Relaxed structures: TaNb2Mo3

Films of TaNb2Mo3 with (110) faces were cut to different thicknesses. Each has the bulk's composition, and bare surfaces. The in-plane lattice was held at the bulk's, and all atoms relaxed.

The (110) surface of TaNb2Mo3 (P4/mmm), 4.5 Å film, relaxed in r2SCAN:
12
Lattice="9.653 0 0 0 4.5501 0 0 0 15.259" pbc="T T F"
Mo 1.611 0 6.577
Mo 4.827 0 6.609
Mo 8.042 0 6.577
Ta 0 2.275 6.592
Nb 3.208 2.275 6.569
Nb 6.445 2.275 6.569
Mo 4.827 2.275 8.65
Ta 0 0 8.667
Nb 3.208 0 8.69
Nb 6.445 0 8.69
Mo 1.611 2.275 8.682
Mo 8.042 2.275 8.682

The (110) surface of TaNb2Mo3 (P4/mmm), 4.5 Å film, relaxed in PBEsol:
12
Lattice="9.5844 0 0 0 4.5177 0 0 0 15.259" pbc="T T F"
Mo 1.601 0 6.593
Mo 4.792 0 6.622
Mo 7.984 0 6.593
Ta 0 2.259 6.587
Nb 3.186 2.259 6.571
Nb 6.398 2.259 6.571
Mo 4.792 2.259 8.637
Ta 0 0 8.672
Nb 3.186 0 8.688
Nb 6.398 0 8.688
Mo 1.601 2.259 8.666
Mo 7.984 2.259 8.666

The (110) surface of TaNb2Mo3 (P4/mmm), 6.8 Å film, relaxed in r2SCAN:
18
Lattice="9.653 0 0 0 4.5501 0 0 0 17.518" pbc="T T F"
Mo 1.601 0 6.519
Mo 4.827 0 6.542
Mo 8.052 0 6.519
Nb 3.21 2.275 6.516
Nb 6.443 2.275 6.516
Ta 0 2.275 6.55
Ta 0 0 8.759
Nb 3.217 0 8.759
Nb 6.436 0 8.759
Mo 1.615 2.275 8.759
Mo 4.827 2.275 8.759
Mo 8.038 2.275 8.759
Mo 1.601 0 10.999
Mo 4.827 0 10.976
Mo 8.052 0 10.999
Ta 0 2.275 10.968
Nb 3.21 2.275 11.002
Nb 6.443 2.275 11.002

The (110) surface of TaNb2Mo3 (P4/mmm), 6.8 Å film, relaxed in PBEsol:
18
Lattice="9.5844 0 0 0 4.5177 0 0 0 17.518" pbc="T T F"
Mo 1.592 0 6.547
Mo 7.992 0 6.547
Nb 3.19 2.259 6.533
Nb 6.394 2.259 6.533
Mo 4.792 0 6.567
Ta 0 2.259 6.558
Ta 0 0 8.759
Nb 3.195 0 8.759
Nb 6.39 0 8.759
Mo 1.605 2.259 8.759
Mo 4.792 2.259 8.759
Mo 7.98 2.259 8.759
Mo 1.592 0 10.971
Mo 4.792 0 10.951
Mo 7.992 0 10.971
Ta 0 2.259 10.96
Nb 3.19 2.259 10.985
Nb 6.394 2.259 10.985

The (110) surface of TaNb2Mo3 (P4/mmm), 9.0 Å film, relaxed in r2SCAN:
24
Lattice="9.653 0 0 0 4.5501 0 0 0 19.777" pbc="T T F"
Mo 1.604 0 6.526
Mo 4.827 0 6.546
Mo 8.049 0 6.526
Nb 3.213 2.275 6.533
Nb 6.44 2.275 6.533
Ta 0 2.275 6.577
Ta 0 0 8.745
Nb 3.215 0 8.739
Nb 6.438 0 8.739
Mo 1.615 2.275 8.741
Mo 4.827 2.275 8.734
Mo 8.038 2.275 8.741
Mo 1.615 0 11.036
Mo 4.827 0 11.043
Mo 8.038 0 11.036
Ta 0 2.275 11.032
Nb 3.215 2.275 11.038
Nb 6.438 2.275 11.038
Ta 0 0 13.2
Nb 3.213 0 13.244
Nb 6.44 0 13.244
Mo 4.827 2.275 13.231
Mo 1.604 2.275 13.251
Mo 8.049 2.275 13.251

The (110) surface of TaNb2Mo3 (P4/mmm), 9.0 Å film, relaxed in PBEsol:
24
Lattice="9.5844 0 0 0 4.5177 0 0 0 19.777" pbc="T T F"
Mo 1.594 0 6.559
Mo 4.792 0 6.578
Mo 7.99 0 6.559
Ta 0 2.259 6.589
Nb 3.192 2.259 6.557
Nb 6.393 2.259 6.557
Nb 3.194 0 8.749
Nb 6.391 0 8.749
Mo 1.605 2.259 8.749
Mo 4.792 2.259 8.745
Mo 7.98 2.259 8.749
Ta 0 0 8.754
Mo 1.605 0 11.028
Mo 4.792 0 11.032
Mo 7.98 0 11.028
Ta 0 2.259 11.023
Nb 3.194 2.259 11.028
Nb 6.391 2.259 11.028
Ta 0 0 13.188
Nb 3.192 0 13.22
Nb 6.393 0 13.22
Mo 1.594 2.259 13.218
Mo 4.792 2.259 13.199
Mo 7.99 2.259 13.218
